Relaxed structures: MgSiO3

The crystal structure of MgSiO3 was changed from Imm2 to R-3 or Cm. The composition was held, and the atoms and the lattice relaxed within each structure's symmetry.

MgSiO3 (Imm2), started as Imm2, relaxed in PBEsol (VASP):
{"group": "Imm2", "cell": {"a": 2.803, "b": 10.565, "c": 5.845}, "sites": [["Mg", "4d", 0, 0.2705, 0.3735], ["O", "2b", 0, 0.5, 0.3567], ["O", "2b", 0, 0.5, 0.9566], ["O", "4d", 0, 0.1132, 0.1529], ["O", "4d", 0, 0.1651, 0.6612], ["Si", "2a", 0, 0, 0.6518], ["Si", "2b", 0, 0.5, 0.6599]]}

MgSiO3 (Imm2), started as Imm2, relaxed in MS2 (VASP):
{"group": "Imm2", "cell": {"a": 2.795, "b": 10.55, "c": 5.824}, "sites": [["Mg", "4d", 0, 0.2701, 0.3727], ["O", "2b", 0, 0.5, 0.3568], ["O", "2b", 0, 0.5, 0.9569], ["O", "4d", 0, 0.1128, 0.1534], ["O", "4d", 0, 0.165, 0.6611], ["Si", "2a", 0, 0, 0.652], ["Si", "2b", 0, 0.5, 0.6601]]}

MgSiO3 (Imm2), started as Imm2, relaxed in PBE+D3 (CP2K):
{"group": "Imm2", "cell": {"a": 2.823, "b": 10.639, "c": 5.893}, "sites": [["Mg", "4d", 0, 0.2704, 0.6251], ["O", "2b", 0, 0.5, 0.044], ["O", "2b", 0, 0.5, 0.6436], ["O", "4d", 0, 0.1128, 0.8478], ["O", "4d", 0, 0.1644, 0.3388], ["Si", "2a", 0, 0, 0.3487], ["Si", "2b", 0, 0.5, 0.3404]]}

MgSiO3 (R-3), relaxed in MS2 (VASP):
{"group": "R-3", "cell": {"a": 4.733, "c": 13.537}, "sites": [["Mg", "6c", 0, 0, 0.3597], ["O", "18f", 0.0118, 0.6308, 0.4262], ["Si", "6c", 0, 0, 0.1577]]}
